Monoclinic AlGaPBi from first principles

This crystal was built from Al2PBi (I-42d) by replacing 50% of the Al by Ga in an ordered pattern.

The geometry is from HSE06 (our DFT code, 420 eV cutoff) under symmetry constraints. Single-point runs followed with mBEEF (VASP). Values from r2SCAN (our DFT code) and the machine-learned potential PET-MAD-S 1.6 follow a separate relaxation.

Computing times, on virtual CPUs of a shared AMD EPYC server
Method | k-points | One run
HSE06 (our DFT code) | 6×6×6 | 75 s on 6 CPUs
HSE06 (VASP) | 3×3×3 | not given
r2SCAN (our DFT code) | 6×6×6 | 1.7 min on 1 CPU
mBEEF (VASP) | 6×6×6 | not given
MS2 (GPAW) | 6×6×6 | not given
B3LYP (our DFT code) | 3×3×3 | 52 s on 1 CPU
PET-MAD-S 1.6 | n/a | under 1 s on 1 CPU
One run is the wall time to compute the 8-atom cell from scratch, at fixed geometry with those k-points, plus any analysis of its bands, orbitals and charges, which differs between methods. Semilocal runs correct the energies, forces and stresses of HSE06 (VASP) for a coarse k-mesh, and a single run's time leaves them out.

Spin-orbit coupling is left out of the properties listed below, though the crystal holds Bi. The formation energy's elemental references include orthorhombic P. mBEEF is a meta-GGA that was fitted to molecules, solids and adsorption together. mBEEF typically makes a semiconductor's gap 0.5 eV too narrow.

The crystal is monoclinic, Cc (No. 9), with a = 8.356 Å, b = 8.355 Å, c = 7.168 Å, β = 125.6°. Its sites are Ga 4a (0.023, 0.148, 0.750); Al 4a (0.477, 0.101, 0.750); P 4a (0.375, 0.125, 0); Bi 4a (0.375, 0.375, 0.500).

Property | HSE06 | r2SCAN | PET-MAD-S 1.6 | mBEEF
Band gap (eV) | 1.15 | 0.89 | n/a | 0.77
Formation energy (eV/atom) | −0.272 | −0.263 | −0.248 | n/a
Volume per atom (Å³) | 25.44 | 25.47 | 25.52 | n/a
Bulk modulus (GPa) | n/a | n/a | 58 | n/a
Harmonic-mean electron mass (m_e) | n/a | 0.061 | n/a | 0.057
Harmonic-mean hole mass (m_e) | n/a | 0.14 | n/a | 0.13

In HSE06 the gap is direct; the valence edge is mainly Bi p and P p; the conduction edge is mainly Ga s, P s and Bi s. PBEsol+D3(BJ) in the program GPAW disagrees on the formation energy, giving −0.109 eV/atom. PBEsol in our DFT code disagrees on the band gap, giving 0.47 eV.

At 0 K, PBEsol in our DFT code finds no imaginary vibration at the zone centre.